Crystal record: CaPdAlGe (R3m)

CaPdAlGe was derived from CaPdGaGe (R3m) by replacing Ga by Al.

Structure relaxed by r2SCAN in the program VASP. Also run on that structure: RPA@r2SCAN (VASP). Relaxed separately: PBEsol (VASP) and the machine-learned potential PET-MAD-S 1.6.

Computing times, on virtual CPUs of a shared AMD EPYC server
Method | k-points | One run
r2SCAN (VASP) | 11×11×11 | 5.7 min on 1 CPU
PBEsol (VASP) | 11×11×11 | 1.8 min on 1 CPU
revTPSS (VASP) | 11×11×11 | 6.1 min on 1 CPU
RPA@r2SCAN (VASP) | n/a | 2 h on 16 CPUs
PET-MAD-S 1.6 | n/a | under 1 s on 1 CPU
One run is the wall time to compute the 4-atom cell from scratch, at fixed geometry with those k-points, plus any analysis of its bands, orbitals and charges, which differs between methods. The RPA's time for a cell covers about twenty starts of its program, on the primitive cell and several k-meshes, which count as one run.

The RPA's numerical error is about 5 meV per atom in a crystal with a clear gap and 15 in one without, or at times three times that, so it doesn't resolve smaller differences. The Fermi velocity is from interpolated bands, which at times puts it 10 to 20% too low. The density of states is a broadened average over interpolated bands, and can be 20% or more from the value at the Fermi level itself.

The crystal is trigonal (R3m). Its primitive cell in POSCAR format:
CaPdAlGe
1.0
2.1352 3.6983 0
-2.1352 3.6983 0
0 -2.4655 5.2886
Ca Al Ge Pd
1 1 1 1
Direct
0.9971 0.9971 0.9914
0.4632 0.4632 0.3896
0.2068 0.2068 0.6203
0.8059 0.8059 0.4177

Property | r2SCAN | PBEsol | RPA@r2SCAN | PET-MAD-S 1.6
Formation energy (eV/atom) | −0.655 | −0.632 | −0.596 | −0.676
Volume per atom (Å³) | 20.88 | 20.42 | n/a | 20.76
Bulk modulus (GPa) | n/a | n/a | n/a | 70
Density of states at E_F (states/eV per atom) | 0.51 | 0.53 | n/a | n/a
Mean Fermi velocity (10⁵ m/s) | 5.2 | 5.0 | n/a | n/a

It has no band gap in r2SCAN. VdW-DF2 in the program VASP disagrees on the volume per atom, giving 22.54 Å³.

At 0 K, PET-MAD-S 1.6 finds no imaginary vibration in a supercell of 32 atoms.